Relaxed structures: InGa3TeSe3

In InGa3TeSe3, one Ga atom in 12 (site 5 of 6) was replaced by Si, Fe or Ge. All runs used one cell of 32 atoms, in which the atoms and the lattice relaxed.

Si substituting for Ga (site 5 of 6) in InGa3TeSe3 (P1), 1 in 12, relaxed in PBE+D3(BJ) (GPAW):
32
Lattice="-1.2771 3.9146 6.6586 1.2851 3.9402 -6.6722 -16.482 -1.9808 0.1075" pbc="T T T"
In -8.8 3.934 -4.143
Ga -6.228 3.944 -3.684
Ga -0.492 1.996 -3.432
Se -10.316 1.965 -3.274
Ga -14.561 0.04 -2.888
Ga -14.568 3.836 -2.897
Se -1.865 3.931 -2.634
Te -5.123 1.97 -2.292
Se -13.575 1.947 -1.599
In -9.422 1.956 -0.794
In -9.428 5.883 -0.816
Ga -6.864 1.961 -0.268
Ga -1.125 3.927 -0.263
Ga -6.864 5.894 -0.285
Ga -1.085 0 -0.194
Se -10.967 3.923 0.043
Se -10.969 -0.005 0.05
Ga -15.197 1.934 0.298
Si -15.143 5.849 0.367
Te -2.623 1.963 0.699
Te -2.613 5.895 0.696
Se -5.976 -0.002 1.025
Se -5.969 3.93 1.016
Se -14.382 -0.116 1.65
Se -14.379 3.98 1.658
In -10.084 3.9 2.523
Ga -7.513 3.915 2.978
Ga -1.787 1.932 3.233
Se -11.65 1.949 3.381
Se -3.046 3.927 4.08
Te -6.386 1.961 4.38
Se -15.01 1.935 5.117

Ge substituting for Ga (site 5 of 6) in InGa3TeSe3 (P1), 1 in 12, spin-polarized, relaxed in PBE+D3(BJ) (GPAW):
32
Lattice="-1.2673 3.9559 6.6547 1.2665 3.9606 -6.6577 -16.5202 -1.9776 0.0619" pbc="T T T"
Ge -13.918 1.979 -6.165
In -8.824 3.948 -4.168
Ga -6.252 3.952 -3.72
Ga -0.506 1.995 -3.446
Se -10.345 1.971 -3.31
Ga -14.618 0.004 -2.914
Ga -14.617 3.978 -2.922
Se -1.828 3.975 -2.635
Te -5.145 1.972 -2.333
Se -13.702 1.997 -1.66
In -9.467 1.97 -0.823
In -9.453 5.928 -0.81
Ga -6.897 1.969 -0.31
Ga -1.141 3.97 -0.252
Ga -6.888 5.932 -0.302
Ga -1.143 0.01 -0.227
Se -10.992 -0.011 0.014
Se -10.993 3.95 0.016
Ga -15.271 1.989 0.31
Te -2.651 1.999 0.685
Te -2.652 5.939 0.688
Se -5.99 -0.003 0.973
Se -5.993 3.946 0.972
Se -14.36 0.128 1.705
Se -14.36 3.836 1.721
In -10.094 3.948 2.492
Ga -7.523 3.948 2.938
Ga -1.774 1.989 3.206
Se -11.602 1.966 3.364
Se -3.082 3.97 4.036
Te -6.41 1.971 4.326
Se -15.002 1.992 5.061
